Relaxed structures: NbRu2Al

In NbRu2Al, one Ru atom in 16 was replaced by Mo or Sb. All runs used one cell of 32 atoms, in which the atoms and the lattice relaxed.

Mo substituting for Ru in NbRu2Al (Fm-3m), 1 in 16, relaxed in r2SCAN (VASP):
{"group": "F-43m", "cell": {"a": 12.335}, "sites": [["Al", "16e", 0.1251, 0.1251, 0.3749], ["Al", "16e", 0.1259, 0.1259, 0.8741], ["Mo", "4a", 0, 0, 0], ["Nb", "16e", 0.1246, 0.1246, 0.6246], ["Nb", "16e", 0.1248, 0.1248, 0.1248], ["Ru", "4b", 0, 0, 0.5], ["Ru", "4c", 0.25, 0.25, 0.25], ["Ru", "4d", 0.25, 0.25, 0.75], ["Ru", "24f", 0, 0, 0.2508], ["Ru", "24g", 0.0005, 0.25, 0.75]]}

Mo substituting for Ru in NbRu2Al (Fm-3m), 1 in 16, relaxed in PBEsol (VASP):
{"group": "F-43m", "cell": {"a": 12.27}, "sites": [["Al", "16e", 0.1251, 0.1251, 0.3749], ["Al", "16e", 0.126, 0.126, 0.874], ["Mo", "4a", 0, 0, 0], ["Nb", "16e", 0.1246, 0.1246, 0.6246], ["Nb", "16e", 0.1248, 0.1248, 0.1248], ["Ru", "4b", 0, 0, 0.5], ["Ru", "4c", 0.25, 0.25, 0.25], ["Ru", "4d", 0.25, 0.25, 0.75], ["Ru", "24f", 0, 0, 0.2508], ["Ru", "24g", 0.0005, 0.25, 0.75]]}

Sb substituting for Ru in NbRu2Al (Fm-3m), 1 in 16, relaxed in r2SCAN (VASP):
{"group": "F-43m", "cell": {"a": 12.396}, "sites": [["Al", "16e", 0.1242, 0.1242, 0.3758], ["Al", "16e", 0.1311, 0.1311, 0.8689], ["Nb", "16e", 0.1236, 0.1236, 0.6236], ["Nb", "16e", 0.128, 0.128, 0.128], ["Ru", "4b", 0, 0, 0.5], ["Ru", "4c", 0.25, 0.25, 0.25], ["Ru", "4d", 0.25, 0.25, 0.75], ["Ru", "24f", 0, 0, 0.2498], ["Ru", "24g", 0.0002, 0.25, 0.75], ["Sb", "4a", 0, 0, 0]]}

Sb substituting for Ru in NbRu2Al (Fm-3m), 1 in 16, relaxed in PBEsol (VASP):
{"group": "F-43m", "cell": {"a": 12.332}, "sites": [["Al", "16e", 0.1242, 0.1242, 0.3758], ["Al", "16e", 0.1312, 0.1312, 0.8688], ["Nb", "16e", 0.1236, 0.1236, 0.6236], ["Nb", "16e", 0.1282, 0.1282, 0.1282], ["Ru", "4b", 0, 0, 0.5], ["Ru", "4c", 0.25, 0.25, 0.25], ["Ru", "4d", 0.25, 0.25, 0.75], ["Ru", "24f", 0, 0, 0.2495], ["Ru", "24g", 0.0001, 0.25, 0.75], ["Sb", "4a", 0, 0, 0]]}
